TiMnPtIn (F-43m)

This crystal was modelled from TiMnPtAl (F-43m) by replacing Al by In.

The geometry is from r2SCAN (VASP, 500 eV cutoff) under symmetry constraints. Values from the machine-learned potential PET-OMat-S follow a separate relaxation.

Computing times, on virtual CPUs of a shared Intel Xeon server
Method | k-points | One run
r2SCAN (VASP) | 11×11×11 | not given
r2SCAN (GPAW) | 11×11×11 | 2.3 min on 8 CPUs
r2SCAN+SOC (VASP) | 11×11×11 | not given
rSCAN (GPAW) | 11×11×11 | 10 min on 2 CPUs
TASK (VASP) | 11×11×11 | not given
HSE06 (VASP) | 6×6×6 | not given
RPA@PBEsol (VASP) | n/a | not given
PET-OMat-S | n/a | under 1 s on 1 CPU
PBEsol+DMFT (w2dynamics) | 16×16×16 | not given
One run is the wall time to compute the 4-atom cell from scratch, at fixed geometry with those k-points, plus any analysis of its bands, orbitals and charges, which differs between methods. The RPA's time for a cell covers about twenty starts of its program, on the primitive cell and several k-meshes, which count as one run. DMFT's k-points and times are for primitive cells, which can have fewer atoms, and one run covers its bands and all the iterations of its loop.

r2SCAN tends to overstate a metal's moments. The formation energy's elemental references include antiferromagnetic fcc Mn. Bulk TiMnPtIn was computed with parallel spins. At its relaxed geometry under PBEsol, one antiparallel start ends within 15 meV per magnetic atom, so the true order is left open. That test may not hold for r2SCAN, which finds much larger moments.

data_TiMnPtIn
_symmetry_space_group_name_H-M 'F-43m'
_symmetry_Int_Tables_number 216
_cell_length_a 6.418
_cell_length_b 6.418
_cell_length_c 6.418
_cell_angle_alpha 90
_cell_angle_beta 90
_cell_angle_gamma 90
loop_
_atom_site_label
_atom_site_fract_x
_atom_site_fract_y
_atom_site_fract_z
In1 0 0 0.5
Ti1 0 0 0
Mn1 0.25 0.25 0.25
Pt1 0.25 0.25 0.75

Formation energy (eV/atom): PET-OMat-S gives −0.331
Volume per atom (Å³): PET-OMat-S gives 15.55
Bulk modulus (GPa): PET-OMat-S gives 132

Dynamical mean-field theory (PBEsol+DMFT in w2dynamics; U = 6 eV and J = 0.76 eV on Mn d; U = 3.7 eV and J = 0.57 eV on Ti d) describes the paramagnet at 600 K. Such results depend on U and J. The paramagnet is a bad metal, in which d electrons of Mn scatter too strongly to form quasiparticles, so it has no mass enhancement. It has unscreened d moments of up to 3.3 μB.

At 0 K, PET-OMat-S finds no imaginary vibration in a supercell of 32 atoms. The RPA's numerical error is about 5 meV per atom in a crystal with a clear gap and 15 in one without (40 in a magnetic metal), or at times three times that, so it doesn't resolve smaller differences. Its formation energies count from magnetic elements whose own energies can be 0.1 to 0.2 eV per atom off. In RPA@PBEsol (VASP), at the r2SCAN geometry and so with some strain energy, this crystal's formation energy from the elements is −0.419 eV/atom.